Relaxed structures: PtNiAl3

Films of PtNiAl3 with (11-20) faces were cut to different thicknesses. Each has the bulk's composition, and bare surfaces. The in-plane lattice was held at the bulk's, and all atoms relaxed.

The (11-20) surface of PtNiAl3 (P3m1), 4.2 Å film, relaxed in PBE (VASP):
10
Lattice="5.0747 0 0 0 7.1896 0 0 0 15.0755" pbc="T T F"
Al 5.034 3.56 6.464
Pt 0.787 6.012 6.496
Al 1.805 1.166 6.582
Ni 4.292 1.176 6.592
Al 3.307 6.06 6.597
Al 3.307 2.465 8.479
Al 1.805 4.761 8.493
Ni 4.292 4.77 8.484
Pt 0.787 2.418 8.579
Al 5.034 7.155 8.611
